Relaxed structures: Pt7Cu

In Pt7Cu, one Pt atom in 28 (next to 2 Cu and 10 Pt) was replaced by Mg or Ti. All runs used one cell of 32 atoms, in which the atoms and the lattice relaxed.

Mg substituting for Pt (next to 2 Cu and 10 Pt) in Pt7Cu (Fm-3m), 1 in 28, relaxed in r2SCAN:
{"group": "Cmmm", "cell": {"a": 11.023, "b": 11.037, "c": 7.818}, "sites": [["Cu", "4g", 0.2467, 0.5, 0], ["Cu", "4j", 0, 0.2488, 0.5], ["Mg", "2a", 0, 0, 0], ["Pt", "2b", 0, 0.5, 0], ["Pt", "2c", 0, 0.5, 0.5], ["Pt", "2d", 0, 0, 0.5], ["Pt", "4e", 0.25, 0.25, 0], ["Pt", "4f", 0.25, 0.25, 0.5], ["Pt", "4h", 0.2496, 0, 0.5], ["Pt", "4i", 0, 0.2474, 0], ["Pt", "16r", 0.1245, 0.1229, 0.2474], ["Pt", "16r", 0.125, 0.3736, 0.2502]]}

Mg substituting for Pt (next to 2 Cu and 10 Pt) in Pt7Cu (Fm-3m), 1 in 28, relaxed in PBEsol:
{"group": "Cmmm", "cell": {"a": 10.958, "b": 10.983, "c": 7.775}, "sites": [["Cu", "4g", 0.2473, 0.5, 0], ["Cu", "4j", 0, 0.249, 0.5], ["Mg", "2a", 0, 0, 0], ["Pt", "2b", 0, 0.5, 0], ["Pt", "2c", 0, 0.5, 0.5], ["Pt", "2d", 0, 0, 0.5], ["Pt", "4e", 0.25, 0.25, 0], ["Pt", "4f", 0.25, 0.25, 0.5], ["Pt", "4h", 0.2496, 0, 0.5], ["Pt", "4i", 0, 0.2479, 0], ["Pt", "16r", 0.1246, 0.1234, 0.2482], ["Pt", "16r", 0.1249, 0.374, 0.2501]]}

Mg substituting for Pt (next to 2 Cu and 10 Pt) in Pt7Cu (Fm-3m), 1 in 28, relaxed in HSE06:
{"group": "Cmmm", "cell": {"a": 10.989, "b": 10.999, "c": 7.813}, "sites": [["Cu", "4g", 0.2464, 0.5, 0], ["Cu", "4j", 0, 0.2486, 0.5], ["Mg", "2a", 0, 0, 0], ["Pt", "2b", 0, 0.5, 0], ["Pt", "2c", 0, 0.5, 0.5], ["Pt", "2d", 0, 0, 0.5], ["Pt", "4e", 0.25, 0.25, 0], ["Pt", "4f", 0.25, 0.25, 0.5], ["Pt", "4h", 0.2497, 0, 0.5], ["Pt", "4i", 0, 0.2479, 0], ["Pt", "16r", 0.1243, 0.1221, 0.2469], ["Pt", "16r", 0.1253, 0.3728, 0.2506]]}

Ti substituting for Pt (next to 2 Cu and 10 Pt) in Pt7Cu (Fm-3m), 1 in 28, relaxed in r2SCAN:
{"group": "Cmmm", "cell": {"a": 11.026, "b": 11.057, "c": 7.794}, "sites": [["Cu", "4g", 0.2459, 0.5, 0], ["Cu", "4j", 0, 0.2473, 0.5], ["Pt", "2b", 0, 0.5, 0], ["Pt", "2c", 0, 0.5, 0.5], ["Pt", "2d", 0, 0, 0.5], ["Pt", "4e", 0.25, 0.25, 0], ["Pt", "4f", 0.25, 0.25, 0.5], ["Pt", "4h", 0.2492, 0, 0.5], ["Pt", "4i", 0, 0.2466, 0], ["Pt", "16r", 0.1245, 0.1217, 0.2436], ["Pt", "16r", 0.1248, 0.3733, 0.2507], ["Ti", "2a", 0, 0, 0]]}

Ti substituting for Pt (next to 2 Cu and 10 Pt) in Pt7Cu (Fm-3m), 1 in 28, relaxed in PBEsol:
{"group": "Cmmm", "cell": {"a": 10.959, "b": 10.998, "c": 7.754}, "sites": [["Cu", "4g", 0.2469, 0.5, 0], ["Cu", "4j", 0, 0.2475, 0.5], ["Pt", "2b", 0, 0.5, 0], ["Pt", "2c", 0, 0.5, 0.5], ["Pt", "2d", 0, 0, 0.5], ["Pt", "4e", 0.25, 0.25, 0], ["Pt", "4f", 0.25, 0.25, 0.5], ["Pt", "4h", 0.2493, 0, 0.5], ["Pt", "4i", 0, 0.2467, 0], ["Pt", "16r", 0.1245, 0.122, 0.2443], ["Pt", "16r", 0.1248, 0.3735, 0.2505], ["Ti", "2a", 0, 0, 0]]}

Ti substituting for Pt (next to 2 Cu and 10 Pt) in Pt7Cu (Fm-3m), 1 in 28, relaxed in HSE06:
{"group": "Cmmm", "cell": {"a": 10.993, "b": 11.026, "c": 7.783}, "sites": [["Cu", "4g", 0.2452, 0.5, 0], ["Cu", "4j", 0, 0.2473, 0.5], ["Pt", "2b", 0, 0.5, 0], ["Pt", "2c", 0, 0.5, 0.5], ["Pt", "2d", 0, 0, 0.5], ["Pt", "4e", 0.25, 0.25, 0], ["Pt", "4f", 0.25, 0.25, 0.5], ["Pt", "4h", 0.2494, 0, 0.5], ["Pt", "4i", 0, 0.2463, 0], ["Pt", "16r", 0.1243, 0.1211, 0.2432], ["Pt", "16r", 0.1251, 0.3727, 0.2506], ["Ti", "2a", 0, 0, 0]]}
